Relaxed structures: HfPd4Zn5

Films of HfPd4Zn5 with (110) faces were cut to different thicknesses. Each has the bulk's composition, and bare surfaces. Indices refer to the conventional cell of the ordered crystal (P4/mmm). The in-plane lattice was held at the bulk's, and all atoms relaxed.

The (110) surface of HfPd4Zn5 (P4/mmm), 4.4 Å film, relaxed in r2SCAN:
20
Lattice="15.3021 0 0 0 4.3787 0 0 0 15.1776" pbc="T T F"
Zn 1.854 0 6.45
Zn 4.707 0 6.38
Zn 7.651 0 6.391
Zn 10.595 0 6.38
Zn 13.449 0 6.45
Hf 0 2.189 6.586
Pd 3.236 2.189 6.592
Pd 12.066 2.189 6.592
Pd 6.174 2.189 6.664
Pd 9.129 2.189 6.664
Pd 6.174 0 8.514
Pd 9.129 0 8.514
Hf 0 0 8.592
Pd 3.236 0 8.585
Pd 12.066 0 8.585
Zn 1.854 2.189 8.728
Zn 13.449 2.189 8.728
Zn 4.707 2.189 8.797
Zn 7.651 2.189 8.787
Zn 10.595 2.189 8.797

The (110) surface of HfPd4Zn5 (P4/mmm), 4.4 Å film, relaxed in PBEsol:
20
Lattice="15.1996 0 0 0 4.3552 0 0 0 15.1776" pbc="T T F"
Zn 1.827 0 6.422
Zn 4.668 0 6.371
Zn 7.6 0 6.385
Zn 10.531 0 6.371
Zn 13.373 0 6.422
Hf 0 2.178 6.598
Pd 3.201 2.178 6.618
Pd 11.999 2.178 6.618
Pd 6.127 2.178 6.677
Pd 9.072 2.178 6.677
Pd 6.127 0 8.5
Pd 9.072 0 8.5
Hf 0 0 8.579
Pd 3.201 0 8.56
Pd 11.999 0 8.56
Zn 1.827 2.178 8.755
Zn 4.668 2.178 8.807
Zn 7.6 2.178 8.793
Zn 10.531 2.178 8.807
Zn 13.373 2.178 8.755

The (110) surface of HfPd4Zn5 (P4/mmm), 6.5 Å film, relaxed in r2SCAN:
30
Lattice="15.3021 0 0 0 4.3787 0 0 0 17.3552" pbc="T T F"
Zn 1.875 0 6.441
Zn 4.734 0 6.437
Zn 7.651 0 6.441
Zn 10.568 0 6.437
Zn 13.427 0 6.441
Hf 0 2.189 6.612
Pd 3.218 2.189 6.57
Pd 6.184 2.189 6.613
Pd 9.118 2.189 6.613
Pd 12.084 2.189 6.57
Hf 0 0 8.678
Pd 3.281 0 8.678
Pd 6.185 0 8.678
Pd 9.117 0 8.678
Pd 12.021 0 8.678
Zn 1.857 2.189 8.678
Zn 4.712 2.189 8.678
Zn 7.651 2.189 8.678
Zn 10.59 2.189 8.678
Zn 13.445 2.189 8.678
Hf 0 2.189 10.743
Pd 6.184 2.189 10.742
Pd 9.118 2.189 10.742
Pd 3.218 2.189 10.786
Pd 12.084 2.189 10.786
Zn 1.875 0 10.914
Zn 4.734 0 10.918
Zn 7.651 0 10.914
Zn 10.568 0 10.918
Zn 13.427 0 10.914

The (110) surface of HfPd4Zn5 (P4/mmm), 6.5 Å film, relaxed in PBEsol:
30
Lattice="15.1996 0 0 0 4.3552 0 0 0 17.3552" pbc="T T F"
Zn 1.853 0 6.437
Zn 4.7 0 6.439
Zn 7.6 0 6.445
Zn 10.5 0 6.439
Zn 13.346 0 6.437
Hf 0 2.178 6.63
Pd 3.199 2.178 6.581
Pd 6.142 2.178 6.623
Pd 9.057 2.178 6.623
Pd 12.001 2.178 6.581
Hf 0 0 8.678
Pd 3.246 0 8.678
Pd 6.139 0 8.678
Pd 9.06 0 8.678
Pd 11.954 0 8.678
Zn 1.84 2.178 8.678
Zn 4.677 2.178 8.678
Zn 7.6 2.178 8.678
Zn 10.522 2.178 8.678
Zn 13.36 2.178 8.678
Hf 0 2.178 10.725
Pd 6.142 2.178 10.733
Pd 9.057 2.178 10.733
Pd 3.199 2.178 10.775
Pd 12.001 2.178 10.775
Zn 1.853 0 10.918
Zn 4.7 0 10.916
Zn 7.6 0 10.91
Zn 10.5 0 10.916
Zn 13.346 0 10.918
